Crystal record: LiFePb2O6 (I4/m)

This crystal was modelled from LiRuPb2O6 (I4/m) by replacing Ru by Fe.

r2SCAN: meta-GGA DFT (VASP), gave the structure
PBEsol: plane-wave DFT (VASP), relaxed for itself
MACE-MPA-0: machine-learned potential, relaxed for itself

Computing times, on virtual CPUs of a shared Intel Xeon server
Method | k-points | One run
r2SCAN (VASP) | 8×8×8 | not given
PBEsol (VASP) | 8×8×8 | not given
r2SCAN+rVV10 (VASP) | 8×8×8 | not given
rMS-RPBEl (VASP) | 8×8×8 | not given
MACE-MPA-0 | n/a | under 1 s on 1 CPU
PBEsol+DMFT (w2dynamics) | 8×8×8 | 8.2 min on 8 CPUs
One run is the wall time to compute the 10-atom cell from scratch, at fixed geometry with those k-points, plus any analysis of its bands, orbitals and charges, which differs between methods. DMFT's k-points and times are for primitive cells, which can have fewer atoms, and one run covers its bands and all the iterations of its loop.

A machine-learned potential finds that this structure, once disturbed, distorts and gains at least 217 meV per atom. r2SCAN tends to overstate a metal's moments. r2SCAN often misses the gap of magnetic compounds like this one. Optical values are for the mean permittivity over polarisations, from direct transitions, broadened by 0.1 eV or more, and lack excitons, local fields and phonons. They have a k-mesh of their own (12×12×12), which can leave them a few per cent off. Free electrons have Gaussian fillings of 0.2 eV here, and an assumed damping of 0.1 eV. In tests on known metals, the reflectance of orange or red light was typically 5 points off, but up to 30 in coloured ones such as copper and gold. Where d or f shells are partly filled, semilocal DFT can put their empty levels several eV too low, or make an insulator a metal, and the spectrum is then far off. In tests on known crystals, the index and extinction at 193 nm were typically 0.1 off, and at times 0.6. The density of states is a broadened average over interpolated bands, and can be 20% or more from the value at the Fermi level itself. Bulk LiFePb2O6 was computed with parallel spins. At its relaxed geometry under PBEsol, one antiparallel start ends about 65 meV per magnetic atom higher, and no other order was tried. That test may not hold for r2SCAN, which finds much larger moments.

The crystal is tetragonal, I4/m (No. 87), with a = 5.373 Å, c = 7.633 Å. Its sites are Li 2a (0, 0, 0); O 4e (0, 0, 0.261), 8h (0.199, 0.335, 0); Fe 2b (0, 0, 1/2); Pb 4d (0, 1/2, 1/4).

Formation energy (eV/atom): r2SCAN gives −1.255, PBEsol gives −1.208
Spin moment per atom (μB): r2SCAN gives 0.18, PBEsol gives 0.16
Volume per atom (Å³): r2SCAN gives 11.02, PBEsol gives 10.84, MACE-MPA-0 gives 11.94
Reflectance at 589 nm (%): r2SCAN gives 33.3, PBEsol gives 36.0
Refractive index at 589 nm: r2SCAN gives 2.61, PBEsol gives 2.24
Extinction coefficient at 193 nm: r2SCAN gives 1.39, PBEsol gives 1.61
Density of states at E_F (states/eV per atom): r2SCAN gives 0.30, PBEsol gives 0.31

It has no band gap in r2SCAN. Dynamical mean-field theory (PBEsol+DMFT in w2dynamics; U = 7.2 eV and J = 0.82 eV on Fe d; a static U of 8 eV on O p) describes the paramagnet at 600 K. Such results depend on U and J, and some true Mott insulators stay metals. The paramagnet is a bad metal, in which d electrons of Fe scatter too strongly to form quasiparticles, so it has no mass enhancement. It has unscreened d moments of up to 2.3 μB.

At 0 K, MACE-MPA-0 finds it unstable, with imaginary vibration at the zone centre (down to 183i cm⁻¹).